Nb3WCN3 (P3m1)

The starting structure is that of NbN (P-6m2), with 1/4 of the Nb replaced by W and 1/4 of the N replaced by C in one ordered arrangement.

How was it computed?
r2SCAN: meta-GGA DFT (our DFT code), gave the structure
HSE06: hybrid DFT (our DFT code), at the r2SCAN geometry
PBEsol: plane-wave DFT (our DFT code), relaxed for itself

Computing times, on virtual CPUs of a shared AMD EPYC server
Method | k-points | One run
r2SCAN (our DFT code) | 14×14×3 | 58 s on 1 CPU
r2SCAN (VASP) | 14×14×3 | not given
PBEsol (our DFT code) | 14×14×3 | 31 s on 1 CPU
r2SCAN+D3(BJ)-ATM (our DFT code) | 14×14×3 | 31 s on 1 CPU
HSE06 (our DFT code) | 13×13×3 | 58 s on 6 CPUs
HSE12s (our DFT code) | 13×13×3 | 58 s on 6 CPUs
One run is the wall time to compute the 8-atom cell from scratch, at fixed geometry with those k-points, plus any analysis of its bands, orbitals and charges, which differs between methods.

The formation energy's elemental references include diamond-cubic C. HSE06 tends to make a metal's bands too wide and its moments too large, so a GGA is often nearer to measurement. The density of states is a broadened average over interpolated bands, and can be 20% or more from the value at the Fermi level itself.

What does the calculation predict?
Formation energy (eV/atom): r2SCAN gives −1.001, PBEsol gives −1.003
Volume per atom (Å³): r2SCAN gives 10.78, PBEsol gives 10.59
Bulk modulus (GPa): PBEsol gives 350
Density of states at E_F (states/eV per atom): r2SCAN gives 0.17, HSE06 gives 0.07, PBEsol gives 0.19
Shear modulus (GPa): PBEsol gives 231
Debye temperature from elasticity (K): PBEsol gives 717

It has no band gap in r2SCAN, and the states at the Fermi level are mainly Nb d. It has none in HSE06 or HSE12s either. The machine-learned potential MACE-MPA-0 disagrees on the shear modulus, giving 137 GPa.

What is known of its stability?
At 0 K, PBEsol finds no imaginary vibration at the zone centre.

Where are the atoms?
The crystal is trigonal (P3m1). Its primitive cell in POSCAR format:
Nb3WCN3
1.0
2.9428 0 0
-1.4714 2.5485 0
0 0 11.4953
C N Nb W
1 3 3 1
Direct
0.3333 0.6667 0.9914
0.3333 0.6667 0.252
0.3333 0.6667 0.5019
0.3333 0.6667 0.7538
0.6667 0.3333 0.124
0.6667 0.3333 0.3754
0.6667 0.3333 0.6259
0.6667 0.3333 0.8755